Relaxed structures: Hf2SnSiO8

In Hf2SnSiO8, every Sn atom was replaced by Ti or Ge. Each began in the structure of Hf2SnSiO8, and the atoms and the lattice relaxed within its symmetry.

Hf2SnSiO8 (P2/m), unstable to distortion according to a learned potential, relaxed in r2SCAN (VASP):
{"group": "P2/m", "cell": {"a": 4.636, "b": 3.095, "c": 9.362, "beta": 91.5}, "sites": [["Hf", "2m", 0.0064, 0, 0.2683], ["O", "2m", 0.3016, 0, 0.1011], ["O", "2m", 0.3175, 0, 0.5846], ["O", "2n", 0.1872, 0.5, 0.8358], ["O", "2n", 0.2357, 0.5, 0.3673], ["Si", "1h", 0.5, 0.5, 0.5], ["Sn", "1e", 0.5, 0.5, 0]]}

Hf2SnSiO8 (P2/m), unstable to distortion according to a learned potential, relaxed in PBEsol (VASP):
{"group": "P2/m", "cell": {"a": 4.641, "b": 3.091, "c": 9.375, "beta": 91.39}, "sites": [["Hf", "2m", 0.0058, 0, 0.2684], ["O", "2m", 0.3003, 0, 0.1013], ["O", "2m", 0.3175, 0, 0.5846], ["O", "2n", 0.1871, 0.5, 0.8353], ["O", "2n", 0.2348, 0.5, 0.3668], ["Si", "1h", 0.5, 0.5, 0.5], ["Sn", "1e", 0.5, 0.5, 0]]}

Hf2TiSiO8 (P2/m), unstable to distortion according to a learned potential, relaxed in r2SCAN (VASP):
{"group": "P2/m", "cell": {"a": 4.602, "b": 3.035, "c": 9.243, "beta": 91.36}, "sites": [["Hf", "2m", 0.004, 0, 0.2616], ["O", "2m", 0.3101, 0, 0.0955], ["O", "2m", 0.3201, 0, 0.5873], ["O", "2n", 0.1977, 0.5, 0.8445], ["O", "2n", 0.2305, 0.5, 0.366], ["Si", "1h", 0.5, 0.5, 0.5], ["Ti", "1e", 0.5, 0.5, 0]]}

Hf2TiSiO8 (P2/m), unstable to distortion according to a learned potential, relaxed in PBEsol (VASP):
{"group": "P2/m", "cell": {"a": 4.603, "b": 3.027, "c": 9.24, "beta": 91.23}, "sites": [["Hf", "2m", 0.0036, 0, 0.2609], ["O", "2m", 0.3099, 0, 0.0951], ["O", "2m", 0.3205, 0, 0.5878], ["O", "2n", 0.1988, 0.5, 0.845], ["O", "2n", 0.2288, 0.5, 0.3654], ["Si", "1h", 0.5, 0.5, 0.5], ["Ti", "1e", 0.5, 0.5, 0]]}

Hf2GeSiO8 (P2/m), unstable to distortion according to a learned potential, relaxed in r2SCAN (VASP):
{"group": "P2/m", "cell": {"a": 4.578, "b": 2.999, "c": 9.171, "beta": 91.52}, "sites": [["Ge", "1e", 0.5, 0.5, 0], ["Hf", "2m", 0.0025, 0, 0.2573], ["O", "2m", 0.3159, 0, 0.0938], ["O", "2m", 0.3198, 0, 0.5875], ["O", "2n", 0.2042, 0.5, 0.8515], ["O", "2n", 0.2279, 0.5, 0.3632], ["Si", "1h", 0.5, 0.5, 0.5]]}

Hf2GeSiO8 (P2/m), held on the lattice of Hf2SnSiO8, relaxed in r2SCAN (VASP):
{"group": "P2/m", "cell": {"a": 4.636, "b": 3.095, "c": 9.362, "beta": 91.5}, "sites": [["Ge", "1e", 0.5, 0.5, 0], ["Hf", "2m", 0.0025, 0, 0.2581], ["O", "2m", 0.3172, 0, 0.0931], ["O", "2m", 0.3187, 0, 0.5871], ["O", "2n", 0.1998, 0.5, 0.8488], ["O", "2n", 0.2275, 0.5, 0.3631], ["Si", "1h", 0.5, 0.5, 0.5]]}

Hf2GeSiO8 (P2/m), held on the lattice of Hf2SnSiO8, relaxed in PBEsol (VASP):
{"group": "P2/m", "cell": {"a": 4.641, "b": 3.091, "c": 9.375, "beta": 91.39}, "sites": [["Ge", "1e", 0.5, 0.5, 0], ["Hf", "2m", 0.0024, 0, 0.2584], ["O", "2m", 0.3165, 0, 0.0934], ["O", "2m", 0.3185, 0, 0.5871], ["O", "2n", 0.1987, 0.5, 0.8482], ["O", "2n", 0.2267, 0.5, 0.3627], ["Si", "1h", 0.5, 0.5, 0.5]]}
